Hexagonal ZrW2MoN4 from first principles

This crystal was derived from TiW2MoN4 (P-6m2; itself made from MoN by substitution) by replacing Ti by Zr.

PBEsol: plane-wave DFT (GPAW), gave the structure
PET-OMat-S: machine-learned potential, relaxed for itself

Computing times, on virtual CPUs of a shared server
Method | k-points | One run
PBEsol (GPAW) | 14×14×3 | 2.6 min on 2 CPUs
r2SCAN+rVV10 (VASP) | 14×14×3 | not given
PET-OMat-S | n/a | under 1 s on 1 CPU
One run is the wall time to compute the 8-atom cell from scratch, at fixed geometry with those k-points, plus any analysis of its bands, orbitals and charges, which differs between methods.

The density of states is a broadened average over interpolated bands, and can be 20% or more from the value at the Fermi level itself.

The crystal is hexagonal (P-6m2). Its primitive cell in POSCAR format:
ZrW2MoN4
1.0
2.8769 0 0
-1.4384 2.4914 0
0 0 11.5729
N Zr Mo W
4 1 1 2
Direct
0.3333 0.6667 0.1178
0.6667 0.3333 0.3625
0.6667 0.3333 0.6375
0.3333 0.6667 0.8822
0 0 0.5
0 0 0
0 0 0.245
0 0 0.755

At 0 K, PET-OMat-S finds it unstable, with imaginary vibration in a supercell of 32 atoms (down to 31i cm⁻¹).

Formation energy (eV/atom): PBEsol gives −0.709, PET-OMat-S gives −0.589
Volume per atom (Å³): PBEsol gives 10.37, PET-OMat-S gives 10.67
Bulk modulus (GPa): PET-OMat-S gives 323
Density of states at E_F (states/eV per atom): PBEsol gives 0.38

It has no band gap in PBEsol, and the states at the Fermi level are mainly W d and Mo d.